Monoclinic GdCoB2 from first principles

This crystal was derived from PrCoC2 (Cc) by replacing Pr by Gd, then replacing C by B.

The geometry is from PBEsol (our DFT code, 420 eV cutoff) under symmetry constraints. Values from the machine-learned potential PET-OMat-S and r2SCAN (our DFT code) follow a separate relaxation.

Computing times, on virtual CPUs of a shared AMD EPYC server
Method | k-points | One run
PBEsol (our DFT code) | 10×10×5 | 3.9 min on 1 CPU
r2SCAN (our DFT code) | 10×10×5 | 2.2 min on 2 CPUs
HSE06 (VASP) | 5×5×3 | not given
PET-OMat-S | n/a | under 1 s on 1 CPU
One run is the wall time to compute the 8-atom cell from scratch, at fixed geometry with those k-points, plus any analysis of its bands, orbitals and charges, which differs between methods.

PBEsol: Without U the 4f levels lie too near the Fermi level. r2SCAN: Without U the 4f levels lie too near the Fermi level. Bulk GdCoB2 was computed with parallel spins. At its relaxed geometry under PBEsol, the lower of two antiparallel starts ends within 15 meV per magnetic atom, so the true order is left open.

{"space_group": "Cc (No. 9)", "abc_angstrom": [5.444, 5.46, 7.261], "angles": [90, 99.23, 90], "sites": [["B", "4a", 0.1833, 0.6846, 0.2446], ["B", "4a", 0.009, 0.5519, 0.0604], ["Co", "4a", 0.4374, 0.0764, 0.7965], ["Gd", "4a", 0.0005, 0.0544, 0.009]]}

Method | Formation energy (eV/atom) | Spin moment per atom (μB) | Volume per atom (Å³) | Bulk modulus (GPa)
PBEsol | −0.324 | 1.75 | 13.31 | n/a
PET-OMat-S | −0.284 | n/a | 13.82 | 132
r2SCAN | −0.291 | 1.75 | 13.66 | n/a

It has no band gap in PBEsol. The hybrid HSE06 in our DFT code has no result, as its electronic state failed the program's own checks.

At 0 K, PET-OMat-S finds no imaginary vibration in a supercell of 32 atoms.